Computed properties of Ca4PNbS8 (C2/m)

Ca4PNbS8 was modelled from Ba4SbNbS8 (C2/m; itself made from Ba2HfS4 by substitution) by replacing Ba by Ca, then replacing Sb by P.

How was it computed?
PBE: plane-wave DFT, gave the structure
PET-MAD-S 1.6: machine-learned potential, relaxed for itself

Computing times, on virtual CPUs of a shared Intel Xeon (Granite Rapids) server
Method | k-points | One run
PBE | 6×6×3 | 61 s on 1 CPU
HSE06 | 4×4×2 | 4.9 min on 4 CPUs
PET-MAD-S 1.6 | n/a | under 1 s on 1 CPU
One run is the wall time to compute the 14-atom cell from scratch, at fixed geometry with those k-points, plus any analysis of its bands, orbitals and charges, which differs between methods.

An atom moved by 0.8 Å as the cell relaxed, so its bonds may not be those that it was built with. A machine-learned potential finds that this structure, once disturbed, distorts and gains at least 93 meV per atom. The formation energy's elemental references include orthorhombic P and the S8 molecule.

What does the calculation predict?
Formation energy (eV/atom): PBE gives −1.259, PET-MAD-S 1.6 gives −1.485
Volume per atom (Å³): PBE gives 22.76, PET-MAD-S 1.6 gives 22.59
Bulk modulus (GPa): PBE gives 54, PET-MAD-S 1.6 gives 57
Shear modulus (GPa): PBE gives 26, PET-MAD-S 1.6 gives 27

It has no band gap in PBE.

What is known of its stability?
At 0 K, PBE finds it unstable, with imaginary vibration at the zone centre (down to 443i cm⁻¹).

Where are the atoms?
The crystal is monoclinic (C2/m). Its primitive cell in fractional coordinates:
a, b, c = 7.874, 7.874, 9.401 Å; α, β, γ = 106.55°, 106.55°, 34.94°
S 0.0503 0.0503 0.2788
S 0.5 0.5 0
S 0.8291 0.8291 0.3702
S 0.1639 0.1639 0.0132
S 0.9497 0.9497 0.7212
S 0.5 0.5 0.5
S 0.8361 0.8361 0.9868
S 0.1709 0.1709 0.6298
Nb 0 0 0
P 0 0 0.5
Ca 0.3546 0.3546 0.1732
Ca 0.6475 0.6475 0.3799
Ca 0.3525 0.3525 0.6201
Ca 0.6454 0.6454 0.8268